Relaxed structures: V2NbIr3

In V2NbIr3, every Ir atom was replaced by Co or Cu. Each began in the structure of V2NbIr3, and the atoms and the lattice relaxed within its symmetry.

V2NbIr3 (P4/mmm), relaxed in rev-vdW-DF2 (VASP):
{"group": "P4/mmm", "cell": {"a": 2.786, "c": 11.131}, "sites": [["Ir", "1d", 0.5, 0.5, 0.5], ["Ir", "2h", 0.5, 0.5, 0.1832], ["Nb", "1a", 0, 0, 0], ["V", "2g", 0, 0, 0.3381]]}

V2NbIr3 (P4/mmm), relaxed in r2SCAN (our DFT code):
{"group": "P4/mmm", "cell": {"a": 2.786, "c": 11.098}, "sites": [["Ir", "1d", 0.5, 0.5, 0.5], ["Ir", "2h", 0.5, 0.5, 0.184], ["Nb", "1a", 0, 0, 0], ["V", "2g", 0, 0, 0.3383]]}

V2NbIr3 (P4/mmm), relaxed in TM (VASP):
{"group": "P4/mmm", "cell": {"a": 2.776, "c": 11.108}, "sites": [["Ir", "1d", 0.5, 0.5, 0.5], ["Ir", "2h", 0.5, 0.5, 0.1827], ["Nb", "1a", 0, 0, 0], ["V", "2g", 0, 0, 0.3382]]}

V2NbIr3 (P4/mmm), relaxed in HSE06 (our DFT code):
{"group": "P4/mmm", "cell": {"a": 2.776, "c": 11.022}, "sites": [["Ir", "1d", 0.5, 0.5, 0.5], ["Ir", "2h", 0.5, 0.5, 0.1834], ["Nb", "1a", 0, 0, 0], ["V", "2g", 0, 0, 0.339]]}

V2NbIr3 (P4/mmm), relaxed in HSEsol (our DFT code):
{"group": "P4/mmm", "cell": {"a": 2.757, "c": 10.958}, "sites": [["Ir", "1d", 0.5, 0.5, 0.5], ["Ir", "2h", 0.5, 0.5, 0.1835], ["Nb", "1a", 0, 0, 0], ["V", "2g", 0, 0, 0.339]]}

V2NbIr3 (P4/mmm), relaxed in vdW-DF-C09 (SIESTA):
{"group": "P4/mmm", "cell": {"a": 2.777, "c": 11.05}, "sites": [["Ir", "1d", 0.5, 0.5, 0.5], ["Ir", "2h", 0.5, 0.5, 0.1836], ["Nb", "1a", 0, 0, 0], ["V", "2g", 0, 0, 0.3383]]}

V2NbCo3 (P4/mmm), spin-polarized, relaxed in r2SCAN (our DFT code) (doubtful):
{"group": "P4/mmm", "cell": {"a": 2.942, "c": 8.944}, "sites": [["Co", "1d", 0.5, 0.5, 0.5], ["Co", "2h", 0.5, 0.5, 0.185], ["Nb", "1a", 0, 0, 0], ["V", "2g", 0, 0, 0.3412]]}

V2NbCo3 (P4/mmm), spin-polarized, relaxed in HSE06 (our DFT code) (doubtful):
{"group": "P4/mmm", "cell": {"a": 2.974, "c": 8.938}, "sites": [["Co", "1d", 0.5, 0.5, 0.5], ["Co", "2h", 0.5, 0.5, 0.1795], ["Nb", "1a", 0, 0, 0], ["V", "2g", 0, 0, 0.3406]]}

V2NbCo3 (P4/mmm), spin-polarized, relaxed in HSEsol (our DFT code) (doubtful):
{"group": "P4/mmm", "cell": {"a": 2.94, "c": 8.826}, "sites": [["Co", "1d", 0.5, 0.5, 0.5], ["Co", "2h", 0.5, 0.5, 0.1817], ["Nb", "1a", 0, 0, 0], ["V", "2g", 0, 0, 0.3412]]}

V2NbCu3 (P4/mmm), relaxed in rev-vdW-DF2 (VASP):
{"group": "P4/mmm", "cell": {"a": 2.619, "c": 11.584}, "sites": [["Cu", "1d", 0.5, 0.5, 0.5], ["Cu", "2h", 0.5, 0.5, 0.1798], ["Nb", "1a", 0, 0, 0], ["V", "2g", 0, 0, 0.339]]}

V2NbCu3 (P4/mmm), relaxed in r2SCAN (our DFT code):
{"group": "P4/mmm", "cell": {"a": 2.617, "c": 11.544}, "sites": [["Cu", "1d", 0.5, 0.5, 0.5], ["Cu", "2h", 0.5, 0.5, 0.1802], ["Nb", "1a", 0, 0, 0], ["V", "2g", 0, 0, 0.3392]]}

V2NbCu3 (P4/mmm), relaxed in TM (VASP):
{"group": "P4/mmm", "cell": {"a": 2.613, "c": 11.487}, "sites": [["Cu", "1d", 0.5, 0.5, 0.5], ["Cu", "2h", 0.5, 0.5, 0.1787], ["Nb", "1a", 0, 0, 0], ["V", "2g", 0, 0, 0.3384]]}

V2NbCu3 (P4/mmm), relaxed in HSE06 (our DFT code):
{"group": "P4/mmm", "cell": {"a": 2.601, "c": 11.781}, "sites": [["Cu", "1d", 0.5, 0.5, 0.5], ["Cu", "2h", 0.5, 0.5, 0.1798], ["Nb", "1a", 0, 0, 0], ["V", "2g", 0, 0, 0.3387]]}

V2NbCu3 (P4/mmm), relaxed in HSEsol (our DFT code):
{"group": "P4/mmm", "cell": {"a": 2.574, "c": 11.668}, "sites": [["Cu", "1d", 0.5, 0.5, 0.5], ["Cu", "2h", 0.5, 0.5, 0.1801], ["Nb", "1a", 0, 0, 0], ["V", "2g", 0, 0, 0.3388]]}

V2NbCu3 (P4/mmm), relaxed in vdW-DF-C09 (SIESTA):
{"group": "P4/mmm", "cell": {"a": 2.6, "c": 11.495}, "sites": [["Cu", "1d", 0.5, 0.5, 0.5], ["Cu", "2h", 0.5, 0.5, 0.1795], ["Nb", "1a", 0, 0, 0], ["V", "2g", 0, 0, 0.3391]]}

V2NbCu3 (P4/mmm), held on the lattice of V2NbIr3, relaxed in PBEsol (our DFT code):
{"group": "P4/mmm", "cell": {"a": 2.767, "c": 11.078}, "sites": [["Cu", "1d", 0.5, 0.5, 0.5], ["Cu", "2h", 0.5, 0.5, 0.181], ["Nb", "1a", 0, 0, 0], ["V", "2g", 0, 0, 0.3396]]}

V2NbCu3 (P4/mmm), held on the lattice of V2NbIr3, relaxed in r2SCAN (our DFT code):
{"group": "P4/mmm", "cell": {"a": 2.785, "c": 11.103}, "sites": [["Cu", "1d", 0.5, 0.5, 0.5], ["Cu", "2h", 0.5, 0.5, 0.1816], ["Nb", "1a", 0, 0, 0], ["V", "2g", 0, 0, 0.3398]]}

V2NbCu3 (P4/mmm), held on the lattice of V2NbIr3, relaxed in HSE06 (our DFT code):
{"group": "P4/mmm", "cell": {"a": 2.776, "c": 11.021}, "sites": [["Cu", "1d", 0.5, 0.5, 0.5], ["Cu", "2h", 0.5, 0.5, 0.1814], ["Nb", "1a", 0, 0, 0], ["V", "2g", 0, 0, 0.3398]]}

V2NbCu3 (P4/mmm), held on the lattice of V2NbIr3, relaxed in HSEsol (our DFT code):
{"group": "P4/mmm", "cell": {"a": 2.758, "c": 10.956}, "sites": [["Cu", "1d", 0.5, 0.5, 0.5], ["Cu", "2h", 0.5, 0.5, 0.1817], ["Nb", "1a", 0, 0, 0], ["V", "2g", 0, 0, 0.34]]}
